Relaxed structures: LaTaN2O

Biaxial strain was applied to LaTaN2O in the (001) plane. Positive strain is tensile. The atoms and the rest of the lattice relaxed, so that the only stress is the imposed one.

LaTaN2O (Fmmm), -1.5% biaxial strain in the (001) plane, relaxed in HSE06 (VASP):
{"group": "Fmmm", "cell": {"a": 7.768, "b": 7.882, "c": 8.316}, "sites": [["La", "8i", 0, 0, 0.2462], ["N", "8f", 0.25, 0.25, 0.25], ["N", "8g", 0.1862, 0, 0], ["O", "8h", 0, 0.1847, 0.5], ["Ta", "8e", 0.25, 0.25, 0]]}

LaTaN2O (Fmmm), -1.5% biaxial strain in the (001) plane, relaxed in PBEsol (VASP):
{"group": "Fmmm", "cell": {"a": 7.738, "b": 7.854, "c": 8.322}, "sites": [["La", "8i", 0, 0, 0.2464], ["N", "8f", 0.25, 0.25, 0.25], ["N", "8g", 0.1824, 0, 0], ["O", "8h", 0, 0.1808, 0.5], ["Ta", "8e", 0.25, 0.25, 0]]}

LaTaN2O (Fmmm), -1.5% biaxial strain in the (001) plane, relaxed in r2SCAN (VASP):
{"group": "Fmmm", "cell": {"a": 7.797, "b": 7.911, "c": 8.348}, "sites": [["La", "8i", 0, 0, 0.2461], ["N", "8f", 0.25, 0.25, 0.25], ["N", "8g", 0.1861, 0, 0], ["O", "8h", 0, 0.1847, 0.5], ["Ta", "8e", 0.25, 0.25, 0]]}

LaTaN2O (Fmmm), -0.75% biaxial strain in the (001) plane, relaxed in HSE06 (VASP):
{"group": "Fmmm", "cell": {"a": 7.827, "b": 7.942, "c": 8.279}, "sites": [["La", "8i", 0, 0, 0.2462], ["N", "8f", 0.25, 0.25, 0.25], ["N", "8g", 0.1879, 0, 0], ["O", "8h", 0, 0.1867, 0.5], ["Ta", "8e", 0.25, 0.25, 0]]}

LaTaN2O (Fmmm), -0.75% biaxial strain in the (001) plane, relaxed in PBEsol (VASP):
{"group": "Fmmm", "cell": {"a": 7.797, "b": 7.914, "c": 8.286}, "sites": [["La", "8i", 0, 0, 0.2464], ["N", "8f", 0.25, 0.25, 0.25], ["N", "8g", 0.1841, 0, 0], ["O", "8h", 0, 0.1829, 0.5], ["Ta", "8e", 0.25, 0.25, 0]]}

LaTaN2O (Fmmm), -0.75% biaxial strain in the (001) plane, relaxed in r2SCAN (VASP):
{"group": "Fmmm", "cell": {"a": 7.856, "b": 7.972, "c": 8.31}, "sites": [["La", "8i", 0, 0, 0.2461], ["N", "8f", 0.25, 0.25, 0.25], ["N", "8g", 0.1877, 0, 0], ["O", "8h", 0, 0.1867, 0.5], ["Ta", "8e", 0.25, 0.25, 0]]}

LaTaN2O (Fmmm), +0.75% biaxial strain in the (001) plane, relaxed in HSE06 (VASP):
{"group": "Fmmm", "cell": {"a": 7.946, "b": 8.062, "c": 8.208}, "sites": [["La", "8i", 0, 0, 0.246], ["N", "8f", 0.25, 0.25, 0.25], ["N", "8g", 0.1909, 0, 0], ["O", "8h", 0, 0.1904, 0.5], ["Ta", "8e", 0.25, 0.25, 0]]}

LaTaN2O (Fmmm), +0.75% biaxial strain in the (001) plane, relaxed in PBEsol (VASP):
{"group": "Fmmm", "cell": {"a": 7.915, "b": 8.033, "c": 8.218}, "sites": [["La", "8i", 0, 0, 0.2463], ["N", "8f", 0.25, 0.25, 0.25], ["N", "8g", 0.1874, 0, 0], ["O", "8h", 0, 0.1869, 0.5], ["Ta", "8e", 0.25, 0.25, 0]]}

LaTaN2O (Fmmm), +0.75% biaxial strain in the (001) plane, relaxed in r2SCAN (VASP):
{"group": "Fmmm", "cell": {"a": 7.975, "b": 8.092, "c": 8.239}, "sites": [["La", "8i", 0, 0, 0.2459], ["N", "8f", 0.25, 0.25, 0.25], ["N", "8g", 0.1907, 0, 0], ["O", "8h", 0, 0.1905, 0.5], ["Ta", "8e", 0.25, 0.25, 0]]}

LaTaN2O (Fmmm), +1.5% biaxial strain in the (001) plane, relaxed in HSE06 (VASP):
{"group": "Fmmm", "cell": {"a": 8.005, "b": 8.122, "c": 8.175}, "sites": [["La", "8i", 0, 0, 0.2459], ["N", "8f", 0.25, 0.25, 0.25], ["N", "8g", 0.1921, 0, 0], ["O", "8h", 0, 0.1921, 0.5], ["Ta", "8e", 0.25, 0.25, 0]]}

LaTaN2O (Fmmm), +1.5% biaxial strain in the (001) plane, relaxed in PBEsol (VASP):
{"group": "Fmmm", "cell": {"a": 7.974, "b": 8.093, "c": 8.186}, "sites": [["La", "8i", 0, 0, 0.2462], ["N", "8f", 0.25, 0.25, 0.25], ["N", "8g", 0.1888, 0, 0], ["O", "8h", 0, 0.1887, 0.5], ["Ta", "8e", 0.25, 0.25, 0]]}

LaTaN2O (Fmmm), +1.5% biaxial strain in the (001) plane, relaxed in r2SCAN (VASP):
{"group": "Fmmm", "cell": {"a": 8.035, "b": 8.152, "c": 8.205}, "sites": [["La", "8i", 0, 0, 0.2458], ["N", "8f", 0.25, 0.25, 0.25], ["N", "8g", 0.192, 0, 0], ["O", "8h", 0, 0.1921, 0.5], ["Ta", "8e", 0.25, 0.25, 0]]}

LaTaN2O (Fmmm), +1.5% biaxial strain in the (001) plane, other dimensions held, relaxed in HSE06 (VASP):
{"group": "Fmmm", "cell": {"a": 8.005, "b": 8.122, "c": 8.242}, "sites": [["La", "8i", 0, 0, 0.2453], ["N", "8f", 0.25, 0.25, 0.25], ["N", "8g", 0.1919, 0, 0], ["O", "8h", 0, 0.1919, 0.5], ["Ta", "8e", 0.25, 0.25, 0]]}

LaTaN2O (Fmmm), +1.5% biaxial strain in the (001) plane, other dimensions held, relaxed in PBEsol (VASP):
{"group": "Fmmm", "cell": {"a": 7.974, "b": 8.093, "c": 8.251}, "sites": [["La", "8i", 0, 0, 0.2459], ["N", "8f", 0.25, 0.25, 0.25], ["N", "8g", 0.1885, 0, 0], ["O", "8h", 0, 0.1884, 0.5], ["Ta", "8e", 0.25, 0.25, 0]]}

LaTaN2O (Fmmm), +1.5% biaxial strain in the (001) plane, other dimensions held, relaxed in r2SCAN (VASP):
{"group": "Fmmm", "cell": {"a": 8.035, "b": 8.152, "c": 8.274}, "sites": [["La", "8i", 0, 0, 0.2455], ["N", "8f", 0.25, 0.25, 0.25], ["N", "8g", 0.1917, 0, 0], ["O", "8h", 0, 0.1919, 0.5], ["Ta", "8e", 0.25, 0.25, 0]]}
